Relaxed structures: EuAu2Ge2

Films of EuAu2Ge2 with (100) faces were cut to different thicknesses. Each has the bulk's composition, and bare surfaces. The in-plane lattice was held at the bulk's, and all atoms relaxed.

EuAu2Ge2 (I4/mmm), spin-polarized, relaxed in PBEsol:
{"group": "I4/mmm", "cell": {"a": 4.419, "c": 10.34}, "sites": [["Au", "4d", 0, 0.5, 0.25], ["Eu", "2a", 0, 0, 0], ["Ge", "4e", 0, 0, 0.3819]]}

The (100) surface of EuAu2Ge2 (I4/mmm), 4.4 Å film, spin-polarized, relaxed in PBEsol:
10
Lattice="10.3395 0 0 0 4.4194 0 0 0 15.2094" pbc="T T F"
Ge 1.328 2.21 6.332
Ge 9.012 2.21 6.332
Au 2.602 0 6.584
Au 7.737 0 6.584
Eu 5.17 2.21 6.822
Eu 0 0 8.387
Au 2.567 2.21 8.626
Au 7.772 2.21 8.626
Ge 3.842 0 8.877
Ge 6.498 0 8.877

The (100) surface of EuAu2Ge2 (I4/mmm), 6.6 Å film, spin-polarized, relaxed in PBEsol:
15
Lattice="10.3395 0 0 0 4.4194 0 0 0 17.4187" pbc="T T F"
Ge 1.266 2.21 6.253
Ge 9.073 2.21 6.253
Au 2.456 0 6.575
Au 7.883 0 6.575
Eu 5.17 2.21 6.716
Eu 0 0 8.709
Ge 3.901 0 8.709
Ge 6.439 0 8.709
Au 2.411 2.21 8.709
Au 7.928 2.21 8.709
Eu 5.17 2.21 10.703
Au 2.456 0 10.844
Au 7.883 0 10.844
Ge 1.266 2.21 11.166
Ge 9.073 2.21 11.166

The (100) surface of EuAu2Ge2 (I4/mmm), 8.8 Å film, spin-polarized, relaxed in PBEsol:
20
Lattice="10.3395 0 0 0 4.4194 0 0 0 19.6281" pbc="T T F"
Ge 1.275 2.21 6.272
Ge 9.064 2.21 6.272
Au 2.463 0 6.547
Au 7.876 0 6.547
Eu 5.17 2.21 6.701
Eu 0 0 8.717
Ge 3.92 0 8.693
Ge 6.419 0 8.693
Au 2.488 2.21 8.659
Au 7.851 2.21 8.659
Ge 1.249 2.21 10.935
Eu 5.17 2.21 10.911
Ge 9.09 2.21 10.935
Au 2.682 0 10.97
Au 7.658 0 10.97
Eu 0 0 12.927
Au 2.707 2.21 13.081
Au 7.633 2.21 13.081
Ge 3.894 0 13.356
Ge 6.445 0 13.356
